Relaxed structures: V3Ni

In V3Ni, every Ni atom was replaced by Cu or Pd. Each began in the structure of V3Ni, and the atoms and the lattice relaxed within its symmetry.

V3Ni (Pm-3n), relaxed in BEEF-vdW (VASP):
{"group": "Pm-3n", "cell": {"a": 4.676}, "sites": [["Ni", "2a", 0, 0, 0], ["V", "6c", 0, 0.5, 0.25]]}

V3Ni (Pm-3n), relaxed in LDA (GPAW):
{"group": "Pm-3n", "cell": {"a": 4.567}, "sites": [["Ni", "2a", 0, 0, 0], ["V", "6c", 0, 0.5, 0.25]]}

V3Cu (Pm-3n), spin-polarized, relaxed in r2SCAN (VASP):
{"group": "Pm-3n", "cell": {"a": 4.687}, "sites": [["Cu", "2a", 0, 0, 0], ["V", "6c", 0, 0.5, 0.25]]}

V3Cu (Pm-3n), spin-polarized, relaxed in BEEF-vdW (VASP):
{"group": "Pm-3n", "cell": {"a": 4.722}, "sites": [["Cu", "2a", 0, 0, 0], ["V", "6c", 0, 0.5, 0.25]]}

V3Cu (Pm-3n), spin-polarized, relaxed in LDA (GPAW) (doubtful):
{"group": "Pm-3n", "cell": {"a": 4.608}, "sites": [["Cu", "2a", 0, 0, 0], ["V", "6c", 0, 0.5, 0.25]]}

V3Pd (Pm-3n), relaxed in BEEF-vdW (VASP):
{"group": "Pm-3n", "cell": {"a": 4.821}, "sites": [["Pd", "2a", 0, 0, 0], ["V", "6c", 0, 0.5, 0.25]]}

V3Pd (Pm-3n), held on the lattice of V3Ni, relaxed in r2SCAN (VASP):
{"group": "Pm-3n", "cell": {"a": 4.641}, "sites": [["Pd", "2a", 0, 0, 0], ["V", "6c", 0, 0.5, 0.25]]}

V3Pd (Pm-3n), held on the lattice of V3Ni, relaxed in PBEsol (Quantum ESPRESSO):
{"group": "Pm-3n", "cell": {"a": 4.608}, "sites": [["Pd", "2a", 0, 0, 0], ["V", "6c", 0, 0.5, 0.25]]}

V3Pd (Pm-3n), held on the lattice of V3Ni, relaxed in BEEF-vdW (VASP):
{"group": "Pm-3n", "cell": {"a": 4.676}, "sites": [["Pd", "2a", 0, 0, 0], ["V", "6c", 0, 0.5, 0.25]]}

V3Pd (Pm-3n), held on the lattice of V3Ni, relaxed in LDA (GPAW):
{"group": "Pm-3n", "cell": {"a": 4.567}, "sites": [["Pd", "2a", 0, 0, 0], ["V", "6c", 0, 0.5, 0.25]]}
